Relaxed structures: Ga3AlP2Sb2

One point defect at a time was put into Ga3AlP2Sb2: Al vacancy; Sb vacancy (next to 2 Al and 2 Ga); Cu interstitial. The perfect cell has 32 atoms. Its lattice was held, and the atoms relaxed.

Ga3AlP2Sb2 (Cm), relaxed in r2SCAN:
{"group": "Cm", "cell": {"a": 15.18, "b": 4.091, "c": 7.08, "beta": 117.4}, "sites": [["Al", "2a", 0.0113, 0, 0.3685], ["Ga", "2a", 0.2489, 0, 0.8978], ["Ga", "2a", 0.2519, 0.5, 0.4308], ["Ga", "2a", 0.4884, 0, 0.8029], ["P", "2a", 0.192, 0, 0.5262], ["P", "2a", 0.4325, 0.5, 0.5976], ["Sb", "2a", 0.1816, 0.5, 0.0114], ["Sb", "2a", 0.4413, 0, 0.1129]]}

Ga3AlP2Sb2 (Cm), relaxed in PBE:
{"group": "Cm", "cell": {"a": 15.315, "b": 4.137, "c": 7.152, "beta": 117.39}, "sites": [["Al", "2a", 0.0113, 0, 0.3693], ["Ga", "2a", 0.2492, 0, 0.8977], ["Ga", "2a", 0.2514, 0.5, 0.4303], ["Ga", "2a", 0.4883, 0, 0.8021], ["P", "2a", 0.1916, 0, 0.526], ["P", "2a", 0.4324, 0.5, 0.597], ["Sb", "2a", 0.1818, 0.5, 0.011], ["Sb", "2a", 0.4421, 0, 0.1146]]}

A neutral Al vacancy in Ga3AlP2Sb2 (Cm), 32-atom cell, relaxed in r2SCAN:
31
Lattice="-3.3145 -4.0912 6.2561 3.3145 -4.0912 -6.2561 11.9529 -4.0912 6.2268" pbc="T T T"
Ga 4.964 -4.091 -2.31
Al 8.953 -6.106 -2.188
P 3.253 -4.091 -0.77
Ga 11.297 -8.182 0.268
Ga 3.616 -6.083 0.501
Ga 3.616 -2.1 0.501
Ga 6.902 -8.182 1.084
Ga 6.911 -4.091 1.146
P 13.334 -8.182 1.416
P 5.74 -6.152 1.686
Sb 9.306 -8.182 2.074
Sb 1.573 -6.19 2.234
Sb 1.573 -1.992 2.234
Ga 9.535 -10.168 3.746
Ga 9.535 -6.197 3.746
Ga 1.72 -4.091 3.78
Al 5.638 -6.167 4.069
Al -2.023 -4.091 4.117
Sb 11.928 -9.862 4.734
Sb 11.928 -6.503 4.734
Sb 4.114 -8.182 4.839
Sb 4.136 -4.091 4.781
P 7.724 -10.181 5.277
P 7.724 -6.184 5.277
P 0.045 -4.091 5.435
Ga 7.93 -8.182 6.687
Ga 11.179 -10.221 7.259
Ga 11.179 -6.144 7.259
P 10.03 -8.182 7.915
P 2.425 -6.121 7.942
Sb 5.995 -8.182 8.497

A neutral Al vacancy in Ga3AlP2Sb2 (Cm), 32-atom cell, relaxed in PBE:
31
Lattice="-3.3512 -4.1369 6.3186 3.3512 -4.1369 -6.3186 12.0625 -4.1369 6.277" pbc="T T T"
Ga 5.004 -4.137 -2.337
Al 9.05 -6.18 -2.214
P 3.268 -4.137 -0.783
Ga 11.404 -8.274 0.285
Ga 3.647 -6.159 0.494
Ga 3.647 -2.115 0.494
Ga 6.963 -8.274 1.107
Ga 6.973 -4.137 1.152
P 13.421 -8.274 1.528
P 5.791 -6.218 1.704
Sb 9.397 -8.274 2.114
Sb 1.573 -6.26 2.237
Sb 1.573 -2.014 2.237
Ga 9.642 -10.297 3.793
Ga 9.642 -6.251 3.793
Ga 1.729 -4.137 3.814
Al 5.699 -6.231 4.104
Al -2.078 -4.137 4.151
Sb 12.094 -9.98 4.74
Sb 12.094 -6.568 4.74
Sb 4.181 -4.137 4.833
Sb 4.155 -8.274 4.875
P 7.798 -10.303 5.325
P 7.798 -6.245 5.325
P 0.031 -4.137 5.473
Ga 8.011 -8.274 6.743
Ga 11.247 -10.363 7.28
Ga 11.247 -6.185 7.28
P 10.135 -8.274 7.97
P 2.44 -6.193 8.023
Sb 6.05 -8.274 8.57

A neutral Sb vacancy (next to 2 Al and 2 Ga) in Ga3AlP2Sb2 (Cm), 32-atom cell, relaxed in r2SCAN:
31
Lattice="-3.3145 -4.0912 6.2561 3.3145 -4.0912 -6.2561 11.9529 -4.0912 6.2268" pbc="T T T"
Ga 5.068 -4.091 -2.503
Al 9.031 -6.135 -2.29
Al 1.319 -4.091 -2.146
P 3.366 -4.091 -0.845
Ga 11.316 -8.182 0.371
Ga 6.678 -8.182 0.532
Ga 3.513 -6.099 0.553
Ga 3.513 -2.083 0.553
Ga 6.89 -4.091 1.036
P 5.715 -6.12 1.578
P 13.415 -8.182 1.667
Sb 9.121 -8.182 1.866
Sb 1.658 -5.968 2.45
Sb 1.658 -2.214 2.45
Ga 9.447 -10.144 3.595
Ga 9.447 -6.221 3.595
Al 5.717 -6.138 3.966
Al -2.054 -4.091 4.141
Ga 2.094 -4.091 4.358
Sb 4.184 -8.182 4.749
Sb 11.78 -10.195 4.826
Sb 11.78 -6.17 4.826
P 7.756 -10.221 5.259
P 7.756 -6.144 5.259
P -0.032 -4.091 5.521
Ga 7.917 -8.182 6.639
Ga 11.257 -10.169 7.408
Ga 11.257 -6.195 7.408
P 2.401 -6.154 7.834
P 9.992 -8.182 7.945
Sb 5.945 -8.182 8.404

A neutral Sb vacancy (next to 2 Al and 2 Ga) in Ga3AlP2Sb2 (Cm), 32-atom cell, relaxed in PBE:
31
Lattice="-3.3512 -4.1369 6.3186 3.3512 -4.1369 -6.3186 12.0625 -4.1369 6.277" pbc="T T T"
Ga 5.107 -4.137 -2.549
Al 9.121 -6.167 -2.321
Al 1.338 -4.137 -2.175
P 3.397 -4.137 -0.865
Ga 11.412 -8.274 0.367
Ga 6.738 -8.274 0.548
Ga 3.539 -6.174 0.543
Ga 3.539 -2.1 0.543
Ga 6.945 -4.137 1.067
P 5.761 -6.19 1.6
P 13.541 -8.274 1.672
Sb 9.203 -8.274 1.888
Sb 1.674 -6.024 2.468
Sb 1.674 -2.25 2.468
Ga 9.538 -10.255 3.63
Ga 9.538 -6.292 3.63
Al 5.77 -6.244 3.998
Al -2.066 -4.137 4.174
Ga 2.15 -4.137 4.402
Sb 4.207 -8.274 4.805
Sb 11.905 -10.31 4.86
Sb 11.905 -6.237 4.86
P 7.819 -10.334 5.299
P 7.819 -6.214 5.299
P -0.023 -4.137 5.551
Ga 7.981 -8.274 6.693
Ga 11.356 -10.284 7.47
Ga 11.356 -6.264 7.47
P 2.41 -6.221 7.919
P 10.081 -8.274 8.013
Sb 5.996 -8.274 8.488

A neutral Cu interstitial in Ga3AlP2Sb2 (Cm), 32-atom cell, relaxed in r2SCAN:
33
Lattice="-3.3145 -4.0912 6.2561 3.3145 -4.0912 -6.2561 11.9529 -4.0912 6.2268" pbc="T T T"
Cu 7.057 -5.447 -3.531
Ga 5.04 -4.198 -2.572
Al 1.269 -4.124 -2.164
Al 9.008 -6.123 -2.095
P 3.371 -4.196 -0.912
Ga 3.515 -2.103 0.3
Ga 11.178 -8.187 0.427
Ga 3.537 -6.222 0.429
Ga 6.829 -8.178 1.065
Ga 6.707 -4.17 1.145
P 13.271 -8.159 1.654
P 5.611 -6.217 1.683
Sb 1.422 -2.204 2.079
Sb 9.182 -8.183 2.164
Sb 1.539 -6.221 2.169
Ga 9.392 -10.234 3.704
Ga 9.386 -6.125 3.692
Ga 1.758 -4.173 3.719
Al 5.608 -6.132 4.089
Al -2.049 -4.083 4.067
Sb 11.77 -6.139 4.73
Sb 11.751 -10.242 4.784
Sb 4.142 -4.071 4.783
Sb 4.151 -8.15 4.884
P 7.688 -6.129 5.339
P 0.03 -4.125 5.323
P 7.731 -10.222 5.38
Ga 7.864 -8.167 6.681
Ga 10.995 -6.099 7.209
Ga 11.111 -10.222 7.307
P 9.973 -8.171 7.891
P 2.361 -6.106 7.933
Sb 5.828 -8.175 8.396

A neutral Cu interstitial in Ga3AlP2Sb2 (Cm), 32-atom cell, relaxed in PBE:
33
Lattice="-3.3512 -4.1369 6.3186 3.3512 -4.1369 -6.3186 12.0625 -4.1369 6.277" pbc="T T T"
Cu 7.111 -5.596 -3.52
Ga 5.093 -4.264 -2.614
Al 1.291 -4.167 -2.187
Al 9.117 -6.184 -2.111
P 3.408 -4.244 -0.934
Ga 3.538 -2.126 0.297
Ga 11.278 -8.277 0.419
Ga 3.564 -6.286 0.427
Ga 6.882 -8.262 1.073
Ga 6.761 -4.206 1.148
P 13.391 -8.239 1.666
P 5.661 -6.275 1.698
Sb 1.416 -2.247 2.077
Sb 9.266 -8.273 2.179
Sb 1.554 -6.296 2.194
Ga 9.486 -10.348 3.73
Ga 9.474 -6.19 3.717
Ga 1.777 -4.221 3.754
Al 5.662 -6.192 4.118
Al -2.064 -4.124 4.106
Sb 11.876 -10.353 4.818
Sb 11.893 -6.204 4.76
Sb 4.193 -4.107 4.827
Sb 4.203 -8.238 4.925
P 7.813 -10.335 5.428
P 7.757 -6.194 5.378
P 0.028 -4.168 5.372
Ga 7.929 -8.254 6.734
Ga 11.061 -6.158 7.257
Ga 11.211 -10.33 7.368
P 10.059 -8.26 7.964
P 2.373 -6.17 8.025
Sb 5.874 -8.264 8.468
